Relaxed structures: BaSrHf2O6

In BaSrHf2O6, every Ba atom was replaced by Ca or Pb. Each began in the structure of BaSrHf2O6, and the atoms and the lattice relaxed within its symmetry.

PbSrHf2O6 (Pmm2), unstable to distortion according to a learned potential, relaxed in PBE:
{"group": "Pmm2", "cell": {"a": 4.148, "b": 8.319, "c": 4.212}, "sites": [["Hf", "2g", 0, 0.2532, 0.915], ["O", "1a", 0, 0, 0.9792], ["O", "1b", 0, 0.5, 0.9498], ["O", "2g", 0, 0.2667, 0.4383], ["O", "2h", 0.5, 0.2498, 0.967], ["Pb", "1c", 0.5, 0, 0.3263], ["Sr", "1d", 0.5, 0.5, 0.384]]}

PbSrHf2O6 (Pmm2), held on the lattice of BaSrHf2O6, relaxed in PBE:
{"group": "Pmm2", "cell": {"a": 4.178, "b": 8.356, "c": 4.178}, "sites": [["Hf", "2g", 0, 0.2534, 0.9187], ["O", "1a", 0, 0, 0.9777], ["O", "1b", 0, 0.5, 0.9474], ["O", "2g", 0, 0.2671, 0.4374], ["O", "2h", 0.5, 0.2501, 0.9641], ["Pb", "1c", 0.5, 0, 0.3247], ["Sr", "1d", 0.5, 0.5, 0.3898]]}
